Relaxed structures: WO2

Films of WO2 with (100) faces were cut to different thicknesses. Each has the bulk's composition, and bare surfaces. The in-plane lattice was held at the bulk's, and all atoms relaxed.

The (100) surface of WO2 (P42/mnm), 5.0 Å film, relaxed in PBEsol (VASP):
6
Lattice="4.9659 0 0 0 2.6779 0 0 0 17.6641" pbc="T T F"
O 3.073 0 6.271
W 2.814 1.339 7.654
O 1.562 0 8.509
O 4.045 1.339 9.155
W 0.331 0 10.01
O 0.59 1.339 11.393

The (100) surface of WO2 (P42/mnm), 7.4 Å film, relaxed in PBEsol (VASP):
9
Lattice="4.9659 0 0 0 2.6779 0 0 0 20.1464" pbc="T T F"
O 2.748 0 6.277
W 2.487 1.339 7.66
O 1.275 0 8.529
O 3.813 1.339 9.014
W 0 0 10.073
O 1.153 1.339 11.133
O 3.69 0 11.618
W 2.479 1.339 12.487
O 2.217 0 13.869

The (100) surface of WO2 (P42/mnm), 9.9 Å film, relaxed in PBEsol (VASP):
12
Lattice="4.9659 0 0 0 2.6779 0 0 0 22.6286" pbc="T T F"
O 2.886 0 6.286
W 2.647 1.339 7.67
O 1.416 0 8.501
O 3.997 1.339 8.981
W 0.164 0 10.088
O 1.304 1.339 11.115
O 3.787 0 11.514
W 2.647 1.339 12.54
O 1.514 0 13.648
O 3.899 1.339 14.127
W 0.164 0 14.959
O 0.403 1.339 16.342

The (100) surface of WO2 (P42/mnm), 12.4 Å film, relaxed in PBEsol (VASP):
15
Lattice="4.9659 0 0 0 2.6779 0 0 0 25.1109" pbc="T T F"
O 2.731 0 6.293
W 2.471 1.339 7.673
O 1.227 0 8.482
O 3.824 1.339 8.971
W 4.955 0 10.089
O 1.127 1.339 11.112
O 3.6 0 11.485
W 2.483 1.339 12.555
O 1.366 0 13.626
O 3.839 1.339 13.999
W 0.011 0 15.022
O 1.141 1.339 16.139
O 3.739 0 16.629
W 2.495 1.339 17.438
O 2.235 0 18.818
